Relaxed structures: CoPtAgAl

Films of CoPtAgAl with (110) faces were cut to different thicknesses. Each has the bulk's composition, and bare surfaces. The in-plane lattice was held at the bulk's, and all atoms relaxed.

The (110) surface of CoPtAgAl (F-43m), 4.3 Å film, spin-polarized, relaxed in PBEsol:
8
Lattice="6.0639 0 0 0 4.2878 0 0 0 15.1439" pbc="T T F"
Ag 6.013 2.144 6.035
Al 3.07 2.144 6.524
Pt 1.684 0 6.697
Co 4.393 0 6.825
Co 1.361 2.144 8.319
Pt 4.716 2.144 8.447
Al 0.038 0 8.62
Ag 2.981 0 9.109

The (110) surface of CoPtAgAl (F-43m), 6.4 Å film, spin-polarized, relaxed in PBEsol:
12
Lattice="6.0639 0 0 0 4.2878 0 0 0 17.2878" pbc="T T F"
Ag 5.962 2.144 6.173
Pt 1.501 0 6.572
Al 3.006 2.144 6.639
Co 4.597 0 6.673
Al 0.074 0 8.644
Ag 3.072 0 8.644
Co 1.427 2.144 8.644
Pt 4.71 2.144 8.644
Co 4.597 0 10.615
Al 3.006 2.144 10.649
Pt 1.501 0 10.716
Ag 5.962 2.144 11.115

The (110) surface of CoPtAgAl (F-43m), 8.6 Å film, spin-polarized, relaxed in PBEsol:
16
Lattice="6.0639 0 0 0 4.2878 0 0 0 19.4318" pbc="T T F"
Ag 5.99 2.144 6.041
Al 2.939 2.144 6.5
Pt 1.484 0 6.663
Co 4.615 0 6.748
Pt 4.64 2.144 8.411
Co 1.465 2.144 8.485
Al 0.074 0 8.825
Ag 3.05 0 8.787
Ag 0.018 2.144 10.645
Al 3.106 2.144 10.607
Co 4.496 0 10.947
Pt 1.608 0 11.021
Co 1.583 2.144 12.684
Pt 4.515 2.144 12.769
Al 5.971 0 12.932
Ag 2.958 0 13.391
